Computed properties of Lu3Ru2Al (P4/mmm)

Lu3Ru2Al was built from Sc3Ru2Al (P4/mmm) by replacing Sc by Lu.

Method
VASP relaxed the cell in r2SCAN, with PBE PAW potentials (Al, Ru_pv, Lu), a 500 eV cutoff, Gaussian smearing of 0.1 eV. A copy was also relaxed with PBEsol (GPAW) and the machine-learned potential PET-OMAD-S.

Computing times, on virtual CPUs of a shared Intel Xeon server
Method | k-points | One run
r2SCAN (VASP) | 11×11×4 | not given
r2SCAN (GPAW) | 11×11×4 | 3.4 min on 8 CPUs
PBEsol (GPAW) | 11×11×4 | 3.8 min on 2 CPUs
mBEEF (VASP) | 11×11×4 | not given
PET-OMAD-S | n/a | under 1 s on 1 CPU
PBEsol+DMFT (w2dynamics) | 12×12×4 | not given
One run is the wall time to compute the 6-atom cell from scratch, at fixed geometry with those k-points, plus any analysis of its bands, orbitals and charges, which differs between methods. DMFT's k-points and times are for primitive cells, which can have fewer atoms, and one run covers its bands and all the iterations of its loop.

The density of states is a broadened average over interpolated bands, and can be 20% or more from the value at the Fermi level itself.

Properties
Property | Method and value
Formation energy (eV/atom) | r2SCAN gives −0.521, PBEsol gives −0.435, PET-OMAD-S gives −0.440
Volume per atom (Å³) | r2SCAN gives 19.49, PBEsol gives 18.97, PET-OMAD-S gives 18.98
Bulk modulus (GPa) | PET-OMAD-S gives 102
Density of states at E_F (states/eV per atom) | r2SCAN gives 0.52, PBEsol gives 0.54

It has no band gap in r2SCAN, and the states at the Fermi level are mainly Ru d and Lu d. Dynamical mean-field theory (PBEsol+DMFT in w2dynamics; U = 4.7 eV and J = 0.62 eV on Ru d; no 4f states) describes the paramagnet at 600 K. Such results depend on U and J. The paramagnet is a Fermi liquid. It has a mass enhancement of 1.1 and no large unscreened d moment.

Stability
At 0 K, PET-OMAD-S finds no imaginary vibration in a supercell of 24 atoms.

Structure
The crystal is tetragonal (P4/mmm). Its primitive cell in POSCAR format:
Lu3Ru2Al
1.0
-3.3824 0 0
0 -3.3824 0
0 0 10.2209
Al Lu Ru
1 3 2
Direct
0.5 0.5 0.5
0 0 0
0 0 0.3142
0 0 0.6858
0.5 0.5 0.1654
0.5 0.5 0.8346